Relaxed structures: Hf4SSe3Te4

In Hf4SSe3Te4, one Hf atom in 8 (site 3 of 4) was replaced by Sc, Lu or Ta. All runs used one cell of 24 atoms, in which the atoms and the lattice relaxed.

Hf4SSe3Te4 (Pm), relaxed in r2SCAN+D3(BJ):
{"group": "Pm", "cell": {"a": 6.658, "b": 3.852, "c": 13.119, "beta": 90.25}, "sites": [["Hf", "1a", 0.4992, 0, 0.4884], ["Hf", "1a", 0.5134, 0, 0.0085], ["Hf", "1b", 0.9883, 0.5, 0.0055], ["Hf", "1b", 0.9988, 0.5, 0.4851], ["S", "1b", 0.666, 0.5, 0.1085], ["Se", "1a", 0.8289, 0, 0.3735], ["Se", "1a", 0.8368, 0, 0.8886], ["Se", "1b", 0.3338, 0.5, 0.3758], ["Te", "1a", 0.1639, 0, 0.6255], ["Te", "1a", 0.1703, 0, 0.1417], ["Te", "1b", 0.3314, 0.5, 0.8714], ["Te", "1b", 0.669, 0.5, 0.6276]]}

Sc substituting for Hf (site 3 of 4) in Hf4SSe3Te4 (Pm), 1 in 8, relaxed in r2SCAN+D3(BJ):
24
Lattice="6.6769 3.8206 0.002 -6.6769 3.8206 -0.002 0.0034 -3.8206 13.1019" pbc="T T T"
Hf -0.104 1.912 0.063
Sc -3.231 3.821 0.135
Hf 3.462 3.821 0.132
Hf -0.104 5.729 0.063
S -2.206 1.871 1.444
S -2.206 5.77 1.444
Te -5.554 3.821 1.848
Te 1.139 3.821 1.855
Se -1.141 0 4.888
Se -4.449 1.911 4.914
Se 2.227 1.91 4.916
Se -1.141 3.821 4.887
Hf -0.009 1.909 6.351
Hf -3.346 3.821 6.39
Hf 3.332 3.821 6.391
Hf -0.009 5.732 6.351
Te 1.093 0 8.209
Te -2.215 1.91 8.232
Te 4.462 1.91 8.234
Te 1.093 3.821 8.209
Te 2.207 -1.902 11.414
Te 2.207 1.902 11.414
Se -1.063 0 11.631
Se 5.59 0 11.606

Sc substituting for Hf (site 3 of 4) in Hf4SSe3Te4 (Pm), 1 in 8, relaxed in rVV10:
24
Lattice="6.749 3.8714 0.0014 -6.749 3.8714 -0.0014 0.0022 -3.8714 13.0418" pbc="T T T"
Hf -0.112 1.938 0.062
Sc -3.264 3.871 0.143
Hf 3.498 3.871 0.142
Hf -0.112 5.805 0.062
S -2.234 1.9 1.463
S -2.234 5.843 1.463
Te -5.614 3.871 1.866
Te 1.144 3.871 1.877
Se -1.15 0 4.826
Se -1.151 3.871 4.826
Se -4.494 1.936 4.857
Se 2.255 1.935 4.858
Hf -0.008 1.935 6.317
Hf -0.008 5.808 6.317
Hf -3.38 3.871 6.362
Hf 3.371 3.871 6.361
Te 1.104 0 8.208
Te -2.237 1.935 8.234
Te 4.512 1.936 8.235
Te 1.104 3.871 8.206
Te 2.234 -1.933 11.339
Te 2.234 1.933 11.339
Se -1.081 0 11.54
Se 5.646 0 11.514

Lu substituting for Hf (site 3 of 4) in Hf4SSe3Te4 (Pm), 1 in 8, relaxed in r2SCAN+D3(BJ):
24
Lattice="6.7093 3.8379 -0.0032 -6.7093 3.8379 0.0032 -0.0067 -3.8379 13.134" pbc="T T T"
Hf -0.085 1.917 0.061
Hf 3.498 3.838 0.124
Hf -0.085 5.759 0.061
Lu -3.254 3.838 0.163
S -2.179 1.833 1.467
S -2.179 5.843 1.467
Te 1.159 3.838 1.843
Te -5.634 3.838 1.892
Se -1.165 0 4.914
Se -4.487 1.918 4.939
Se 2.222 1.92 4.936
Se -1.161 3.838 4.907
Hf -0.025 1.918 6.363
Hf -3.377 3.838 6.404
Hf 3.333 3.838 6.405
Hf -0.025 5.757 6.363
Te 1.084 0 8.21
Te -2.238 1.92 8.24
Te 4.471 1.918 8.237
Te 1.083 3.838 8.215
Te 2.196 -1.876 11.418
Te 2.196 1.876 11.418
Se 5.62 0 11.634
Se -1.035 0 11.659

Lu substituting for Hf (site 3 of 4) in Hf4SSe3Te4 (Pm), 1 in 8, relaxed in rVV10:
24
Lattice="6.783 3.8897 -0.0047 -6.783 3.8897 0.0047 -0.0097 -3.8897 13.0632" pbc="T T T"
Hf -0.092 1.943 0.058
Hf 3.536 3.89 0.132
Hf -0.092 5.837 0.058
Lu -3.29 3.89 0.174
S -2.203 1.857 1.488
S -2.203 5.922 1.488
Te -5.7 3.89 1.914
Te 1.166 3.89 1.863
Se -1.178 0 4.849
Se -1.174 3.89 4.84
Se -4.534 1.943 4.879
Se 2.249 1.947 4.874
Hf -0.025 1.944 6.325
Hf -0.025 5.835 6.325
Hf -3.413 3.89 6.371
Hf 3.371 3.89 6.371
Te 1.094 0 8.202
Te -2.263 1.946 8.237
Te 4.52 1.943 8.233
Te 1.093 3.89 8.209
Te 2.221 -1.906 11.33
Te 2.221 1.906 11.33
Se 5.675 0 11.528
Se -1.053 0 11.555

Ta substituting for Hf (site 3 of 4) in Hf4SSe3Te4 (Pm), 1 in 8, relaxed in r2SCAN+D3(BJ):
24
Lattice="6.5897 3.8109 -0.01 -6.5897 3.8109 0.01 -0.019 -3.8109 13.1214" pbc="T T T"
Hf -0.106 1.913 0.078
Ta -3.205 3.811 0.08
Hf 3.375 3.811 0.125
Hf -0.106 5.708 0.078
S -2.246 1.961 1.438
S -2.246 5.661 1.438
Te -5.418 3.811 1.841
Te 1.101 3.811 1.88
Se -1.117 0 4.884
Se -4.385 1.908 4.92
Se 2.205 1.903 4.91
Se -1.122 3.811 4.892
Hf -0.006 1.905 6.369
Hf -3.299 3.811 6.418
Hf 3.291 3.811 6.4
Hf -0.006 5.716 6.369
Te 1.078 0 8.228
Te 4.404 1.908 8.244
Te 1.08 3.811 8.223
Te -2.185 1.903 8.254
Te 2.185 -1.932 11.438
Te 2.185 1.932 11.438
Se -1.13 0 11.63
Se 5.482 0 11.638

Ta substituting for Hf (site 3 of 4) in Hf4SSe3Te4 (Pm), 1 in 8, relaxed in rVV10:
24
Lattice="6.6628 3.8505 -0.009 -6.6628 3.8505 0.009 -0.0172 -3.8505 13.1244" pbc="T T T"
Hf -0.113 1.933 0.083
Ta -3.24 3.851 0.087
Hf 3.418 3.851 0.139
Hf -0.113 5.768 0.083
S -2.268 1.98 1.468
S -2.268 5.721 1.468
Te -5.479 3.851 1.876
Te 1.112 3.851 1.914
Se -1.131 0 4.844
Se -4.43 1.928 4.888
Se 2.233 1.922 4.879
Se -1.136 3.851 4.854
Hf -0.006 1.925 6.359
Hf -3.334 3.851 6.419
Hf 3.329 3.851 6.399
Hf -0.006 5.776 6.359
Te 1.088 0 8.258
Te -2.205 1.923 8.289
Te 4.458 1.928 8.28
Te 1.091 3.851 8.252
Te 2.211 -1.949 11.417
Te 2.211 1.949 11.417
Se -1.138 0 11.6
Se 5.545 0 11.611
